Relaxed structures: Cs3KAg2Sb2

In Cs3KAg2Sb2, a fraction x of the Sb atoms was replaced by As. Every composition used one cell of 8 atoms with 2 of these sites, and the atoms and the lattice relaxed.

Cs3KAg2Sb2 (Pm), relaxed in optB86b-vdW (VASP):
{"group": "Pm", "cell": {"a": 6.723, "b": 6.589, "c": 7.359, "beta": 106.66}, "sites": [["Ag", "2c", 0.4665, 0.2463, 0.8053], ["Cs", "1a", 0.0062, 0, 0.9859], ["Cs", "1a", 0.6439, 0, 0.3115], ["Cs", "1b", 0.9222, 0.5, 0.6423], ["K", "1b", 0.2719, 0.5, 0.3197], ["Sb", "1a", 0.2157, 0, 0.5448], ["Sb", "1b", 0.691, 0.5, 0.076]]}

Cs3KAg2Sb2 (Pm), relaxed in r2SCAN+SOC (our DFT code):
{"group": "Pm", "cell": {"a": 6.773, "b": 6.664, "c": 7.507, "beta": 106.81}, "sites": [["Ag", "2c", 0.4667, 0.2443, 0.8061], ["Cs", "1a", 0.0083, 0, 0.986], ["Cs", "1a", 0.6487, 0, 0.3083], ["Cs", "1b", 0.9216, 0.5, 0.6428], ["K", "1b", 0.2668, 0.5, 0.3234], ["Sb", "1a", 0.2241, 0, 0.5481], ["Sb", "1b", 0.6813, 0.5, 0.0701]]}

Cs3KAg2SbAs (Pm), relaxed in PBEsol (our DFT code):
{"group": "Pm", "cell": {"a": 6.599, "b": 6.461, "c": 7.104, "beta": 107.14}, "sites": [["Ag", "2c", 0.4589, 0.2305, 0.7946], ["As", "1a", 0.2144, 0, 0.5436], ["Cs", "1a", 0.0135, 0, 0.9933], ["Cs", "1a", 0.6524, 0, 0.3292], ["Cs", "1b", 0.9357, 0.5, 0.6445], ["K", "1b", 0.2733, 0.5, 0.327], ["Sb", "1b", 0.677, 0.5, 0.0641]]}

Cs3KAg2SbAs (Pm), relaxed in r2SCAN (our DFT code):
{"group": "Pm", "cell": {"a": 6.653, "b": 6.577, "c": 7.268, "beta": 107.15}, "sites": [["Ag", "2c", 0.4596, 0.2293, 0.7938], ["As", "1a", 0.2198, 0, 0.5439], ["Cs", "1a", 0.019, 0, 0.994], ["Cs", "1a", 0.6548, 0, 0.3273], ["Cs", "1b", 0.9342, 0.5, 0.6463], ["K", "1b", 0.2685, 0.5, 0.3308], ["Sb", "1b", 0.6685, 0.5, 0.0611]]}

Cs3KAg2SbAs (Pm), relaxed in optB86b-vdW (VASP):
{"group": "Pm", "cell": {"a": 6.598, "b": 6.502, "c": 7.154, "beta": 106.96}, "sites": [["Ag", "2c", 0.4601, 0.232, 0.7937], ["As", "1a", 0.2125, 0, 0.5416], ["Cs", "1a", 0.0174, 0, 0.9932], ["Cs", "1a", 0.6501, 0, 0.3296], ["Cs", "1b", 0.9337, 0.5, 0.6454], ["K", "1b", 0.271, 0.5, 0.3259], ["Sb", "1b", 0.6789, 0.5, 0.0677]]}

Cs3KAg2SbAs (Pm), relaxed in r2SCAN+SOC (our DFT code):
{"group": "Pm", "cell": {"a": 6.648, "b": 6.576, "c": 7.272, "beta": 107.21}, "sites": [["Ag", "2c", 0.4597, 0.229, 0.7937], ["As", "1a", 0.2198, 0, 0.5435], ["Cs", "1a", 0.0194, 0, 0.9942], ["Cs", "1a", 0.6545, 0, 0.3267], ["Cs", "1b", 0.9347, 0.5, 0.647], ["K", "1b", 0.2681, 0.5, 0.331], ["Sb", "1b", 0.668, 0.5, 0.0611]]}

Cs3KAg2As2 (Pm), relaxed in optB86b-vdW (VASP):
{"group": "Pm", "cell": {"a": 6.569, "b": 6.285, "c": 6.94, "beta": 106.54}, "sites": [["Ag", "2c", 0.4631, 0.2482, 0.8051], ["As", "1a", 0.2187, 0, 0.5505], ["As", "1b", 0.6871, 0.5, 0.0701], ["Cs", "1a", 0.0067, 0, 0.9925], ["Cs", "1a", 0.6495, 0, 0.326], ["Cs", "1b", 0.9229, 0.5, 0.6338], ["K", "1b", 0.2728, 0.5, 0.3078]]}
